Relaxed structures from a DFT study of Al on Mo's site in MoS2 (R3m)

They can include metastable forms and reference structures, such as a clean host or a free molecule. Learned potentials proposed many of the starting structures, and made any amorphous part.

A periodic cell (AlMo15S32, charge -1), relaxed in DD-RSH-CAM:
48
Lattice="6.3508 -3.6667 -6.1949 0 7.3333 -6.1949 6.3508 3.6667 6.1949" pbc="T T T"
S 6.354 -1.755 -7.704
S 4.767 0.961 -7.748
S 7.941 0.962 -7.747
S 3.189 3.655 -7.743
S 6.354 3.682 -7.734
S 1.609 6.393 -7.703
S 4.783 6.412 -7.738
S 7.924 6.41 -7.739
S 11.099 6.393 -7.706
Mo 4.763 -0.843 -6.201
Mo 7.946 -0.843 -6.201
Mo 3.192 1.841 -6.197
Mo 9.518 1.841 -6.196
Mo 6.355 1.856 -6.199
Mo 4.764 4.581 -6.199
Mo 7.945 4.581 -6.2
Mo 3.243 7.32 -6.196
Mo 6.355 7.331 -6.197
Mo 9.466 7.321 -6.2
S 6.354 -1.759 -4.697
S 3.194 3.654 -4.65
S 6.355 3.684 -4.664
S 9.516 3.656 -4.65
S 1.612 6.394 -4.691
S 4.784 6.41 -4.656
S 7.927 6.41 -4.657
S 11.099 6.395 -4.693
S 4.769 0.959 -4.648
S 7.94 0.959 -4.648
S 3.16 1.825 -1.529
S 6.353 1.836 -1.53
S 9.547 1.827 -1.531
S 4.762 4.58 -1.53
S 7.945 4.58 -1.531
S 3.168 7.322 -1.549
S 6.354 7.323 -1.532
Mo 4.753 2.743 0
Mo 7.956 2.743 -0.001
Mo 6.354 5.489 0.001
Mo 4.744 8.191 -0.003
Mo 7.965 8.192 -0.002
Al 6.353 10.978 -0.003
S 3.158 1.827 1.525
S 6.355 1.836 1.529
S 9.55 1.825 1.523
S 4.761 4.579 1.533
S 7.948 4.579 1.533
S 6.354 7.325 1.53

A periodic cell (AlMo15S32, charge +1, net moment 2 μB), relaxed in DD-RSH-CAM:
48
Lattice="6.3508 -3.6667 -6.1949 0 7.3333 -6.1949 6.3508 3.6667 6.1949" pbc="T T T"
S 3.2 3.645 -7.75
S 4.8 6.399 -7.756
S 6.35 -1.752 -7.718
S 4.76 0.958 -7.746
S 7.944 0.967 -7.745
S 6.356 3.677 -7.731
S 1.635 6.391 -7.713
S 7.924 6.412 -7.744
S 11.103 6.409 -7.72
Mo 4.743 -0.84 -6.198
Mo 7.931 -0.828 -6.201
Mo 3.179 1.835 -6.196
Mo 6.353 1.849 -6.196
Mo 1.645 4.526 -6.197
Mo 11.078 4.541 -6.198
Mo 4.767 4.586 -6.198
Mo 7.946 4.586 -6.199
Mo 3.268 7.281 -6.202
Mo 9.467 7.323 -6.199
S 6.351 -1.757 -4.684
S 6.358 3.68 -4.663
S 1.64 6.389 -4.682
S 7.924 6.412 -4.651
S 11.099 6.407 -4.674
S 4.759 0.956 -4.646
S 7.946 0.963 -4.649
S 3.201 3.646 -4.643
S 9.517 3.656 -4.648
S 4.799 6.401 -4.64
S 3.167 7.322 -1.55
S 3.149 1.817 -1.527
S 6.347 1.837 -1.542
S 9.53 1.833 -1.534
S 4.766 4.572 -1.539
S 7.936 4.577 -1.537
S 6.354 7.33 -1.529
Al 0.008 0.001 0
Mo 6.348 0.005 -0.003
Mo 4.755 2.74 -0.002
Mo 7.938 2.745 -0.001
Mo 3.182 5.502 -0.002
Mo 6.35 5.492 -0.001
S 3.148 1.817 1.517
S 6.347 1.837 1.538
S 9.531 1.833 1.528
S 4.767 4.571 1.538
S 7.935 4.577 1.537
S 6.354 7.333 1.525

A periodic cell (AlMo15S32, net moment 3 μB), relaxed in DD-RSH-CAM:
48
Lattice="6.3508 -3.6667 -6.1949 0 7.3333 -6.1949 6.3508 3.6667 6.1949" pbc="T T T"
S 6.354 -1.785 -7.714
S 4.764 0.952 -7.747
S 7.944 0.952 -7.747
S 3.203 3.654 -7.749
S 6.354 3.671 -7.735
S 9.505 3.654 -7.749
S 1.615 6.404 -7.709
S 4.789 6.408 -7.749
S 7.919 6.408 -7.748
S 11.093 6.404 -7.71
Mo 4.752 -0.844 -6.198
Mo 7.957 -0.843 -6.198
Mo 3.182 1.837 -6.198
Mo 6.355 1.843 -6.198
Mo 1.649 4.537 -6.197
Mo 11.06 4.537 -6.198
Mo 4.774 4.584 -6.198
Mo 7.935 4.584 -6.198
Mo 3.251 7.309 -6.197
Mo 6.355 7.33 -6.197
Mo 9.459 7.309 -6.198
S 6.355 -1.79 -4.686
S 6.354 3.67 -4.661
S 1.619 6.4 -4.681
S 11.089 6.4 -4.681
S 4.764 0.951 -4.648
S 7.945 0.951 -4.648
S 3.204 3.652 -4.646
S 9.505 3.652 -4.646
S 4.791 6.407 -4.645
S 7.919 6.407 -4.645
S 3.17 1.836 -1.525
S 6.354 1.832 -1.539
S 9.537 1.836 -1.525
S 4.769 4.582 -1.539
S 7.939 4.583 -1.539
S 6.354 7.342 -1.524
Al 0.003 0 0
Mo 4.771 2.75 -0.002
Mo 7.938 2.75 -0.002
Mo 3.176 5.504 -0.004
Mo 6.355 5.498 -0.002
S 3.171 1.836 1.52
S 6.354 1.832 1.536
S 9.538 1.836 1.519
S 4.769 4.582 1.535
S 7.939 4.582 1.535
S 6.354 7.343 1.518
